Relaxed structures: GaAl5As2Sb4

One point defect at a time was put into GaAl5As2Sb4: Ga vacancy; As vacancy (site 2 of 2); As-on-Sb antisite (site 4 of 4). The perfect cell has 48 atoms. Its lattice was held, and the atoms relaxed.

GaAl5As2Sb4 (P3m1), relaxed in r2SCAN:
{"group": "P3m1", "cell": {"a": 4.234, "c": 20.949}, "sites": [["Al", "1a", 0, 0, 0.5134], ["Al", "1a", 0, 0, 0.8206], ["Al", "1c", "2/3", "1/3", 0.3393], ["Al", "1c", "2/3", "1/3", 0.6672], ["Al", "1c", "2/3", "1/3", 0.9944], ["As", "1a", 0, 0, 0.6316], ["As", "1c", "2/3", "1/3", 0.7855], ["Ga", "1a", 0, 0, 0.1671], ["Sb", "1a", 0, 0, 0.2937], ["Sb", "1a", 0, 0, 0.9484], ["Sb", "1c", "2/3", "1/3", 0.1222], ["Sb", "1c", "2/3", "1/3", 0.4668]]}

GaAl5As2Sb4 (P3m1), relaxed in PBEsol:
{"group": "P3m1", "cell": {"a": 4.223, "c": 20.877}, "sites": [["Al", "1a", 0, 0, 0.1796], ["Al", "1a", 0, 0, 0.4866], ["Al", "1c", "2/3", "1/3", 0.0056], ["Al", "1c", "2/3", "1/3", 0.333], ["Al", "1c", "2/3", "1/3", 0.6607], ["As", "1a", 0, 0, 0.368], ["As", "1c", "2/3", "1/3", 0.2144], ["Ga", "1a", 0, 0, 0.8329], ["Sb", "1a", 0, 0, 0.0517], ["Sb", "1a", 0, 0, 0.7064], ["Sb", "1c", "2/3", "1/3", 0.5331], ["Sb", "1c", "2/3", "1/3", 0.8778]]}

A neutral Ga vacancy in GaAl5As2Sb4 (P3m1), 48-atom cell, spin-polarized, relaxed in r2SCAN:
{"group": "P3m1", "cell": {"a": 8.468, "c": 20.949}, "sites": [["Al", "1b", "1/3", "2/3", 0.514], ["Al", "1b", "1/3", "2/3", 0.821], ["Al", "1c", "2/3", "1/3", 0.3373], ["Al", "1c", "2/3", "1/3", 0.6677], ["Al", "1c", "2/3", "1/3", 0.9957], ["Al", "3d", 0.1664, 0.3329, 0.6677], ["Al", "3d", 0.1675, 0.335, 0.998], ["Al", "3d", 0.1699, 0.3399, 0.3373], ["Al", "3d", 0.3332, 0.1666, 0.8222], ["Al", "3d", 0.3334, 0.1667, 0.513], ["As", "1b", "1/3", "2/3", 0.6321], ["As", "1c", "2/3", "1/3", 0.7863], ["As", "3d", 0.1664, 0.3328, 0.786], ["As", "3d", 0.3334, 0.1667, 0.6314], ["Ga", "3d", 0.3256, 0.1628, 0.1638], ["Sb", "1b", "1/3", "2/3", 0.2841], ["Sb", "1b", "1/3", "2/3", 0.9483], ["Sb", "1c", "2/3", "1/3", 0.1232], ["Sb", "1c", "2/3", "1/3", 0.4652], ["Sb", "3d", 0.1672, 0.3345, 0.4655], ["Sb", "3d", 0.1835, 0.367, 0.1259], ["Sb", "3d", 0.3317, 0.1658, 0.2917], ["Sb", "3d", 0.3322, 0.1661, 0.9504]]}

A neutral Ga vacancy in GaAl5As2Sb4 (P3m1), 48-atom cell, spin-polarized, relaxed in PBEsol:
{"group": "P3m1", "cell": {"a": 8.447, "c": 20.877}, "sites": [["Al", "1b", "1/3", "2/3", 0.5144], ["Al", "1b", "1/3", "2/3", 0.8202], ["Al", "1c", "2/3", "1/3", 0.3353], ["Al", "1c", "2/3", "1/3", 0.6674], ["Al", "1c", "2/3", "1/3", 0.9978], ["Al", "3d", 0.1663, 0.3325, 0.6672], ["Al", "3d", 0.168, 0.336, 0.0001], ["Al", "3d", 0.1749, 0.3497, 0.337], ["Al", "3d", 0.3331, 0.1665, 0.822], ["Al", "3d", 0.334, 0.167, 0.5124], ["As", "1b", "1/3", "2/3", 0.6329], ["As", "1c", "2/3", "1/3", 0.7866], ["As", "3d", 0.1662, 0.3324, 0.7861], ["As", "3d", 0.3336, 0.1668, 0.6314], ["Ga", "3d", 0.3219, 0.161, 0.1639], ["Sb", "1b", "1/3", "2/3", 0.2756], ["Sb", "1b", "1/3", "2/3", 0.9477], ["Sb", "1c", "2/3", "1/3", 0.1251], ["Sb", "1c", "2/3", "1/3", 0.4639], ["Sb", "3d", 0.1675, 0.335, 0.4654], ["Sb", "3d", 0.1889, 0.3778, 0.1277], ["Sb", "3d", 0.3284, 0.1642, 0.292], ["Sb", "3d", 0.3316, 0.1658, 0.9505]]}

A neutral As vacancy (site 2 of 2) in GaAl5As2Sb4 (P3m1), 48-atom cell, spin-polarized, relaxed in r2SCAN:
{"group": "P3m1", "cell": {"a": 8.468, "c": 20.949}, "sites": [["Al", "1a", 0, 0, 0.3391], ["Al", "1a", 0, 0, 0.6878], ["Al", "1a", 0, 0, 0.9934], ["Al", "1c", "2/3", "1/3", 0.5133], ["Al", "1c", "2/3", "1/3", 0.8209], ["Al", "3d", 0.0005, 0.5002, 0.6664], ["Al", "3d", 0.0006, 0.5003, 0.3405], ["Al", "3d", 0.0022, 0.5011, 0.9918], ["Al", "3d", 0.1647, 0.3294, 0.5164], ["Al", "3d", 0.1688, 0.3376, 0.8152], ["As", "1c", "2/3", "1/3", 0.6313], ["As", "3d", 0.1635, 0.327, 0.6356], ["As", "3d", 0.5015, 0.0031, 0.7842], ["Ga", "1c", "2/3", "1/3", 0.1663], ["Ga", "3d", 0.1671, 0.3342, 0.1665], ["Sb", "1a", 0, 0, 0.1215], ["Sb", "1a", 0, 0, 0.4669], ["Sb", "1c", "2/3", "1/3", 0.2943], ["Sb", "1c", "2/3", "1/3", 0.9481], ["Sb", "3d", 0.0003, 0.5001, 0.1205], ["Sb", "3d", 0.0024, 0.5012, 0.4689], ["Sb", "3d", 0.1653, 0.3306, 0.9442], ["Sb", "3d", 0.167, 0.334, 0.2937]]}

A neutral As vacancy (site 2 of 2) in GaAl5As2Sb4 (P3m1), 48-atom cell, spin-polarized, relaxed in PBEsol:
{"group": "P3m1", "cell": {"a": 8.447, "c": 20.877}, "sites": [["Al", "1a", 0, 0, 0.5141], ["Al", "1a", 0, 0, 0.8195], ["Al", "1b", "1/3", "2/3", 0.3396], ["Al", "1b", "1/3", "2/3", 0.6991], ["Al", "1b", "1/3", "2/3", 0.9928], ["Al", "3d", 0.0058, 0.5029, 0.5192], ["Al", "3d", 0.0089, 0.5044, 0.8102], ["Al", "3d", 0.3339, 0.167, 0.667], ["Al", "3d", 0.334, 0.167, 0.342], ["Al", "3d", 0.3378, 0.1689, 0.9892], ["As", "1a", 0, 0, 0.6318], ["As", "3d", 0.0101, 0.505, 0.6384], ["As", "3d", 0.3306, 0.1653, 0.7849], ["Ga", "1a", 0, 0, 0.1657], ["Ga", "3d", 0.5009, 0.0018, 0.1663], ["Sb", "1a", 0, 0, 0.2941], ["Sb", "1a", 0, 0, 0.9474], ["Sb", "1b", "1/3", "2/3", 0.1212], ["Sb", "1b", "1/3", "2/3", 0.4671], ["Sb", "3d", 0.005, 0.5025, 0.9411], ["Sb", "3d", 0.3339, 0.167, 0.1189], ["Sb", "3d", 0.3373, 0.1686, 0.4703], ["Sb", "3d", 0.5007, 0.0014, 0.2934]]}

A neutral As-on-Sb antisite (site 4 of 4) in GaAl5As2Sb4 (P3m1), 48-atom cell, relaxed in r2SCAN:
{"group": "P3m1", "cell": {"a": 8.468, "c": 20.949}, "sites": [["Al", "1a", 0, 0, 0.5133], ["Al", "1a", 0, 0, 0.8274], ["Al", "1b", "1/3", "2/3", 0.3384], ["Al", "1b", "1/3", "2/3", 0.6677], ["Al", "1b", "1/3", "2/3", 0.9938], ["Al", "3d", 0.0006, 0.5003, 0.8213], ["Al", "3d", 0.3178, 0.1589, 0.9915], ["Al", "3d", 0.3317, 0.1658, 0.6687], ["Al", "3d", 0.3346, 0.1673, 0.339], ["Al", "3d", 0.5, 0.0001, 0.514], ["As", "1a", 0, 0, 0.6319], ["As", "1a", 0, 0, 0.9484], ["As", "1b", "1/3", "2/3", 0.7858], ["As", "3d", 0.331, 0.1655, 0.7876], ["As", "3d", 0.5003, 0.0006, 0.6326], ["Ga", "1a", 0, 0, 0.1681], ["Ga", "3d", 0.5006, 0.0012, 0.1651], ["Sb", "1a", 0, 0, 0.2944], ["Sb", "1b", "1/3", "2/3", 0.1214], ["Sb", "1b", "1/3", "2/3", 0.4667], ["Sb", "3d", 0.33, 0.165, 0.12], ["Sb", "3d", 0.3338, 0.1669, 0.4669], ["Sb", "3d", 0.5002, 0.0004, 0.2923], ["Sb", "3d", 0.5004, 0.0009, 0.9488]]}

A neutral As-on-Sb antisite (site 4 of 4) in GaAl5As2Sb4 (P3m1), 48-atom cell, relaxed in PBEsol:
{"group": "P3m1", "cell": {"a": 8.447, "c": 20.877}, "sites": [["Al", "1a", 0, 0, 0.5132], ["Al", "1a", 0, 0, 0.8273], ["Al", "1b", "1/3", "2/3", 0.3384], ["Al", "1b", "1/3", "2/3", 0.6676], ["Al", "1b", "1/3", "2/3", 0.9937], ["Al", "3d", 0.0005, 0.5003, 0.8211], ["Al", "3d", 0.3177, 0.1588, 0.9915], ["Al", "3d", 0.3316, 0.1658, 0.6686], ["Al", "3d", 0.3349, 0.1675, 0.339], ["Al", "3d", 0.5, 0, 0.5141], ["As", "1a", 0, 0, 0.632], ["As", "1a", 0, 0, 0.9483], ["As", "1b", "1/3", "2/3", 0.786], ["As", "3d", 0.3308, 0.1654, 0.7877], ["As", "3d", 0.5003, 0.0007, 0.6331], ["Ga", "1a", 0, 0, 0.1683], ["Ga", "3d", 0.5006, 0.0013, 0.1649], ["Sb", "1a", 0, 0, 0.2946], ["Sb", "1b", "1/3", "2/3", 0.1214], ["Sb", "1b", "1/3", "2/3", 0.4667], ["Sb", "3d", 0.3297, 0.1649, 0.1201], ["Sb", "3d", 0.334, 0.167, 0.4669], ["Sb", "3d", 0.5001, 0.0003, 0.292], ["Sb", "3d", 0.5006, 0.0012, 0.9488]]}
